Computed properties of Nb6IrNi (Pm-3)

The starting structure is a calculated one, made by putting other elements into a structure from the Materials Project or the Crystallography Open Database and relaxing it with the learned potential PET-OMat.

r2SCAN: meta-GGA DFT (our DFT code), gave the structure
HSE06: hybrid DFT (our DFT code), relaxed for itself
PBEsol: plane-wave DFT (our DFT code), relaxed for itself

Computing times, on virtual CPUs of a shared AMD EPYC server
Method | k-points | One run
r2SCAN (our DFT code) | 7×7×7 | 26 s on 1 CPU
PBEsol (our DFT code) | 7×7×7 | 16 s on 1 CPU
SCAN (VASP) | 7×7×7 | not given
OFR2 (VASP) | 7×7×7 | not given
HSE06 (our DFT code) | 6×6×6 | 46 s on 4 CPUs
One run is the wall time to compute the 8-atom cell from scratch, at fixed geometry with those k-points, plus any analysis of its bands, orbitals and charges, which differs between methods.

The properties listed below are for a state with no moment on Ni. The resistivity is only the part that phonons cause in a perfect, ordered crystal, by the Boltzmann equation with harmonic phonons and no thermal expansion. In tests, half of 74 compounds measured 1.1 to 2 times r2SCAN's value, or 1.2 to 2.1 times PBEsol's, in part from their defects. A quarter measured more, carbides often several times as much, and a few about a third less than was computed. Spin-orbit coupling is left out, and can matter with Ir: in tests with Ta, W, Re, Ir and Pt, leaving it out put the resistivity 4 to 36% low. HSE06 tends to make a metal's bands too wide and its moments too large, so a GGA is often nearer to measurement.

The crystal is cubic, Pm-3 (No. 200), with a = 5.111 Å. Its sites are Ni 1a (0, 0, 0); Nb 6f (0, 1/2, 0.250); Ir 1b (1/2, 1/2, 1/2).

At 0 K, r2SCAN finds no imaginary vibration in a supercell of 64 atoms.

Property | Method and value
Formation energy (eV/atom) | r2SCAN gives −0.279, HSE06 gives −0.297, PBEsol gives −0.253
Volume per atom (Å³) | r2SCAN gives 16.69, HSE06 gives 16.47, PBEsol gives 16.32
Resistivity from phonons at 300 K (mean over directions), in μΩ cm | r2SCAN gives 67.0, PBEsol gives 68.8
Bulk modulus (GPa) | HSE06 gives 223, PBEsol gives 219

It has no band gap in r2SCAN, and the states at the Fermi level are mainly Nb d. It has none in HSE06 either.